Relaxed structures: TlKIn2O2

Hydrostatic pressure was applied to TlKIn2O2. The atoms and the lattice relaxed at each pressure.

TlKIn2O2 (Cm), at 2 GPa, relaxed in r2SCAN (VASP):
{"group": "Cm", "cell": {"a": 12.019, "b": 3.389, "c": 6.377, "beta": 102.53}, "sites": [["In", "2a", 0.0307, 0.5, 0.5233], ["In", "2a", 0.2537, 0, 0.8001], ["K", "2a", 0.2618, 0.5, 0.2876], ["O", "2a", 0.1421, 0.5, 0.856], ["O", "2a", 0.1487, 0, 0.4808], ["Tl", "2a", 0.4925, 0.5, 0.0207]]}

TlKIn2O2 (Cm), at 2 GPa, relaxed in PBEsol (VASP):
{"group": "Cm", "cell": {"a": 11.743, "b": 3.362, "c": 6.3, "beta": 101.5}, "sites": [["In", "2a", 0.0269, 0.5, 0.5285], ["In", "2a", 0.2578, 0, 0.7943], ["K", "2a", 0.2612, 0.5, 0.2837], ["O", "2a", 0.1433, 0.5, 0.8602], ["O", "2a", 0.147, 0, 0.4777], ["Tl", "2a", 0.4933, 0.5, 0.0241]]}

TlKIn2O2 (Cm), at 4 GPa, relaxed in r2SCAN (VASP):
{"group": "Cm", "cell": {"a": 11.539, "b": 3.341, "c": 6.351, "beta": 100.81}, "sites": [["In", "2a", 0.025, 0.5, 0.5303], ["In", "2a", 0.2596, 0, 0.7914], ["K", "2a", 0.2602, 0.5, 0.2776], ["O", "2a", 0.1418, 0.5, 0.8569], ["O", "2a", 0.1481, 0, 0.4818], ["Tl", "2a", 0.4948, 0.5, 0.0305]]}

TlKIn2O2 (Cm), at 4 GPa, relaxed in PBEsol (VASP):
{"group": "Cm", "cell": {"a": 11.343, "b": 3.317, "c": 6.266, "beta": 100.12}, "sites": [["In", "2a", 0.0217, 0.5, 0.5342], ["In", "2a", 0.2632, 0, 0.7867], ["K", "2a", 0.2599, 0.5, 0.276], ["O", "2a", 0.1435, 0.5, 0.861], ["O", "2a", 0.146, 0, 0.4782], ["Tl", "2a", 0.4953, 0.5, 0.0324]]}

TlKIn2O2 (Cm), at 6 GPa, relaxed in r2SCAN (VASP):
{"group": "Cm", "cell": {"a": 11.226, "b": 3.3, "c": 6.325, "beta": 99.82}, "sites": [["In", "2a", 0.021, 0.5, 0.5346], ["In", "2a", 0.2642, 0, 0.7858], ["K", "2a", 0.2589, 0.5, 0.2719], ["O", "2a", 0.142, 0.5, 0.8573], ["O", "2a", 0.1474, 0, 0.4823], ["Tl", "2a", 0.496, 0.5, 0.0365]]}

TlKIn2O2 (Cm), at 6 GPa, relaxed in PBEsol (VASP):
{"group": "Cm", "cell": {"a": 11.102, "b": 3.279, "c": 6.223, "beta": 99.46}, "sites": [["In", "2a", 0.0182, 0.5, 0.5371], ["In", "2a", 0.2672, 0, 0.7825], ["K", "2a", 0.2589, 0.5, 0.272], ["O", "2a", 0.144, 0.5, 0.8614], ["O", "2a", 0.1451, 0, 0.478], ["Tl", "2a", 0.4961, 0.5, 0.0376]]}

TlKIn2O2 (Cm), at 8 GPa, relaxed in r2SCAN (VASP):
{"group": "Cm", "cell": {"a": 11.027, "b": 3.264, "c": 6.287, "beta": 99.26}, "sites": [["In", "2a", 0.0182, 0.5, 0.5366], ["In", "2a", 0.2674, 0, 0.7826], ["K", "2a", 0.258, 0.5, 0.2688], ["O", "2a", 0.1424, 0.5, 0.8577], ["O", "2a", 0.1468, 0, 0.4824], ["Tl", "2a", 0.4966, 0.5, 0.0403]]}

TlKIn2O2 (Cm), at 8 GPa, relaxed in PBEsol (VASP):
{"group": "Cm", "cell": {"a": 10.955, "b": 3.246, "c": 6.171, "beta": 99.09}, "sites": [["In", "2a", 0.0159, 0.5, 0.5383], ["In", "2a", 0.2696, 0, 0.7802], ["K", "2a", 0.2587, 0.5, 0.2698], ["O", "2a", 0.1442, 0.5, 0.8621], ["O", "2a", 0.1444, 0, 0.4774], ["Tl", "2a", 0.4966, 0.5, 0.0407]]}
